Relaxed structures: ScVO4

In ScVO4, one V atom in 8 was replaced by Ti or Ta. All runs used one cell of 48 atoms, in which the atoms and the lattice relaxed.

ScVO4 (I41/a), relaxed in r2SCAN+rVV10:
{"group": "I4_1/a", "origin": 2, "cell": {"a": 4.841, "c": 10.571}, "sites": [["O", "16f", 0.1622, 0.4889, 0.2923], ["Sc", "4a", 0, 0.25, 0.125], ["V", "4b", 0, 0.25, 0.625]]}

Ti substituting for V in ScVO4 (I41/a), 1 in 8, spin-polarized, relaxed in r2SCAN:
{"group": "I-4", "cell": {"a": 6.884, "c": 21.182}, "sites": [["O", "8g", 0.0382, 0.2054, 0.1674], ["O", "8g", 0.0385, 0.7023, 0.9163], ["O", "8g", 0.039, 0.7, 0.4171], ["O", "8g", 0.0427, 0.2049, 0.6657], ["O", "8g", 0.0484, 0.7891, 0.0414], ["O", "8g", 0.0491, 0.7893, 0.5414], ["O", "8g", 0.0496, 0.2892, 0.7913], ["O", "8g", 0.0547, 0.2754, 0.2933], ["Sc", "4e", 0, 0, 0.2519], ["Sc", "4f", 0, 0.5, 0.5003], ["Sc", "8g", 0.2465, 0.2485, 0.3746], ["Ti", "2c", 0, 0.5, 0.25], ["V", "2a", 0, 0, 0], ["V", "2b", 0, 0, 0.5], ["V", "2d", 0, 0.5, 0.75], ["V", "8g", 0.2473, 0.2498, 0.1243]]}

Ti substituting for V in ScVO4 (I41/a), 1 in 8, spin-polarized, relaxed in PBEsol:
{"group": "I-4", "cell": {"a": 6.861, "c": 21.051}, "sites": [["O", "8g", 0.0374, 0.2044, 0.1676], ["O", "8g", 0.0386, 0.702, 0.9169], ["O", "8g", 0.0394, 0.6995, 0.418], ["O", "8g", 0.041, 0.2053, 0.666], ["O", "8g", 0.0484, 0.2884, 0.7917], ["O", "8g", 0.0496, 0.7887, 0.0419], ["O", "8g", 0.0501, 0.7891, 0.5419], ["O", "8g", 0.0541, 0.2755, 0.2938], ["Sc", "4e", 0, 0, 0.2523], ["Sc", "4f", 0, 0.5, 0.5005], ["Sc", "8g", 0.246, 0.2489, 0.3737], ["Ti", "2c", 0, 0.5, 0.25], ["V", "2a", 0, 0, 0], ["V", "2b", 0, 0, 0.5], ["V", "2d", 0, 0.5, 0.75], ["V", "8g", 0.2472, 0.2499, 0.1246]]}

Ti substituting for V in ScVO4 (I41/a), 1 in 8, spin-polarized, relaxed in r2SCAN+rVV10:
{"group": "I-4", "cell": {"a": 6.868, "c": 21.088}, "sites": [["O", "8g", 0.0379, 0.2055, 0.1676], ["O", "8g", 0.0383, 0.7026, 0.9165], ["O", "8g", 0.0388, 0.7003, 0.4175], ["O", "8g", 0.0423, 0.2055, 0.6659], ["O", "8g", 0.0483, 0.7888, 0.0417], ["O", "8g", 0.0489, 0.789, 0.5416], ["O", "8g", 0.0491, 0.2888, 0.7915], ["O", "8g", 0.0542, 0.2753, 0.2935], ["Sc", "4e", 0, 0, 0.2519], ["Sc", "4f", 0, 0.5, 0.5004], ["Sc", "8g", 0.2466, 0.2486, 0.3745], ["Ti", "2c", 0, 0.5, 0.25], ["V", "2a", 0, 0, 0], ["V", "2b", 0, 0, 0.5], ["V", "2d", 0, 0.5, 0.75], ["V", "8g", 0.2473, 0.2499, 0.1243]]}

Ta substituting for V in ScVO4 (I41/a), 1 in 8, relaxed in r2SCAN:
{"group": "I-4", "cell": {"a": 6.897, "c": 21.195}, "sites": [["O", "8g", 0.0383, 0.7007, 0.4171], ["O", "8g", 0.0384, 0.2134, 0.1683], ["O", "8g", 0.039, 0.7034, 0.9165], ["O", "8g", 0.0417, 0.2051, 0.6646], ["O", "8g", 0.0468, 0.2883, 0.7911], ["O", "8g", 0.0483, 0.7895, 0.0415], ["O", "8g", 0.049, 0.7888, 0.541], ["O", "8g", 0.0568, 0.2713, 0.2934], ["Sc", "4e", 0, 0, 0.2513], ["Sc", "4f", 0, 0.5, 0.0004], ["Sc", "8g", 0.2466, 0.7506, 0.6249], ["Ta", "2c", 0, 0.5, 0.25], ["V", "2a", 0, 0, 0], ["V", "2b", 0, 0, 0.5], ["V", "2d", 0, 0.5, 0.75], ["V", "8g", 0.2484, 0.2504, 0.1241]]}

Ta substituting for V in ScVO4 (I41/a), 1 in 8, relaxed in PBEsol:
{"group": "I-4", "cell": {"a": 6.876, "c": 21.053}, "sites": [["O", "8g", 0.0376, 0.214, 0.1688], ["O", "8g", 0.0377, 0.7005, 0.4175], ["O", "8g", 0.0386, 0.7033, 0.9168], ["O", "8g", 0.041, 0.205, 0.665], ["O", "8g", 0.0467, 0.2876, 0.7915], ["O", "8g", 0.0485, 0.7889, 0.0419], ["O", "8g", 0.0493, 0.7881, 0.5414], ["O", "8g", 0.057, 0.2704, 0.2938], ["Sc", "4e", 0, 0, 0.2514], ["Sc", "4f", 0, 0.5, 0.0003], ["Sc", "8g", 0.2467, 0.7505, 0.6248], ["Ta", "2c", 0, 0.5, 0.25], ["V", "2a", 0, 0, 0], ["V", "2b", 0, 0, 0.5], ["V", "2d", 0, 0.5, 0.75], ["V", "8g", 0.2483, 0.2505, 0.1242]]}

Ta substituting for V in ScVO4 (I41/a), 1 in 8, relaxed in r2SCAN+rVV10:
{"group": "I-4", "cell": {"a": 6.882, "c": 21.098}, "sites": [["O", "8g", 0.038, 0.701, 0.4173], ["O", "8g", 0.038, 0.2137, 0.1686], ["O", "8g", 0.0387, 0.7036, 0.9168], ["O", "8g", 0.0415, 0.2056, 0.6649], ["O", "8g", 0.0465, 0.2879, 0.7913], ["O", "8g", 0.048, 0.7892, 0.0418], ["O", "8g", 0.0488, 0.7885, 0.5413], ["O", "8g", 0.0565, 0.271, 0.2937], ["Sc", "4e", 0, 0, 0.2513], ["Sc", "4f", 0, 0.5, 0.0003], ["Sc", "8g", 0.2468, 0.7504, 0.6249], ["Ta", "2c", 0, 0.5, 0.25], ["V", "2a", 0, 0, 0], ["V", "2b", 0, 0, 0.5], ["V", "2d", 0, 0.5, 0.75], ["V", "8g", 0.2484, 0.2505, 0.1241]]}
